Computed properties of Cd2TiSiO6 (Fm-3m)

Cd2TiSiO6 was derived from Ca2TiSiO6 (Fm-3m) by replacing Ca by Cd.

Method
Structure relaxed by r2SCAN in our DFT code. Also run on that structure: the hybrid HSE06 (our DFT code). Relaxed separately: the machine-learned potential MACE-MPA-0+D3(BJ).

Computing times, on virtual CPUs of a shared Intel Xeon (Granite Rapids) server
Method | k-points | One run
r2SCAN (our DFT code) | 6×6×6 | 12 s on 1 CPU
r2SCAN (VASP) | 6×6×6 | not given
r2SCAN+D3(BJ) (our DFT code) | 6×6×6 | 14 s on 1 CPU
HSE06 (our DFT code) | 4×4×4 | 89 s on 1 CPU
MACE-MPA-0+D3(BJ) | n/a | under 1 s on 1 CPU
One run is the wall time to compute the 10-atom cell from scratch, at fixed geometry with those k-points, plus any analysis of its bands, orbitals and charges, which differs between methods.

A machine-learned potential finds that this structure, once disturbed, distorts and gains at least 91 meV per atom.

Structure
data_Cd2TiSiO6
_symmetry_space_group_name_H-M 'Fm-3m'
_symmetry_Int_Tables_number 225
_cell_length_a 7.404
_cell_length_b 7.404
_cell_length_c 7.404
_cell_angle_alpha 90
_cell_angle_beta 90
_cell_angle_gamma 90
loop_
_atom_site_label
_atom_site_fract_x
_atom_site_fract_y
_atom_site_fract_z
O1 0 0 0.239
Si1 0 0 0
Cd1 0.25 0.25 0.25
Ti1 0 0 0.5

Properties
Property | r2SCAN | HSE06 | MACE-MPA-0+D3(BJ)
Band gap (eV) | 1.15 | 2.08 | n/a
Formation energy (eV/atom) | −2.263 | n/a | −2.235
Volume per atom (Å³) | 10.15 | n/a | 10.27
Bulk modulus (GPa) | n/a | n/a | 205

In r2SCAN the gap is indirect; the valence edge is mainly O p; the conduction edge is mainly Cd s and O s. Local-orbital PW91 in the program SIESTA disagrees on the band gap, giving 0.40 eV. PW91 in the program VASP disagrees on the band gap, giving 0.41 eV.

Stability
At 0 K, r2SCAN+D3(BJ) in our DFT code finds it unstable, with imaginary vibration at the zone centre (down to 279i cm⁻¹).